Relaxed structures: Pb2ScTaS6

A uniaxial stress strained Pb2ScTaS6 along [100]. Positive strain is tensile. Indices refer to the conventional cell of the ordered crystal (C2/m). The atoms and the rest of the lattice relaxed, so that the only stress is the imposed one.

Pb2ScTaS6 (C2/m), -0.5% uniaxial strain along [100], relaxed in PBE (VASP):
{"group": "C2/m", "cell": {"a": 11.731, "b": 6.929, "c": 6.977, "beta": 125.38}, "sites": [["Pb", "4i", 0.2487, 0.5, 0.287], ["S", "4i", 0.2409, 0.5, 0.8433], ["S", "8j", 0.0584, 0.2525, 0.316], ["Sc", "2a", 0, 0, 0], ["Ta", "2d", 0, 0.5, 0.5]]}

Pb2ScTaS6 (C2/m), +0.5% uniaxial strain along [100], relaxed in PBE (VASP):
{"group": "C2/m", "cell": {"a": 11.849, "b": 6.915, "c": 6.99, "beta": 125.93}, "sites": [["Pb", "4i", 0.2466, 0.5, 0.2852], ["S", "4i", 0.2415, 0.5, 0.8446], ["S", "8j", 0.0581, 0.2526, 0.3163], ["Sc", "2a", 0, 0, 0], ["Ta", "2d", 0, 0.5, 0.5]]}

Pb2ScTaS6 (C2/m), +1% uniaxial strain along [100], relaxed in PBE (VASP):
{"group": "C2/m", "cell": {"a": 11.866, "b": 6.908, "c": 6.996, "beta": 125.91}, "sites": [["Pb", "4i", 0.2456, 0.5, 0.2068], ["S", "4i", 0.2417, 0.5, 0.6382], ["S", "8j", 0.0579, 0.2527, 0.7994], ["Sc", "2a", 0, 0, 0], ["Ta", "2d", 0, 0.5, 0.5]]}

Pb2ScTaS6 (C2/m), +1% uniaxial strain along [100], other dimensions held, relaxed in PBE (VASP):
{"group": "C2/m", "cell": {"a": 11.908, "b": 6.922, "c": 7.008, "beta": 125.92}, "sites": [["Pb", "4i", 0.2464, 0.5, 0.2861], ["S", "4i", 0.241, 0.5, 0.8436], ["S", "8j", 0.058, 0.2527, 0.3163], ["Sc", "2a", 0, 0, 0], ["Ta", "2d", 0, 0.5, 0.5]]}
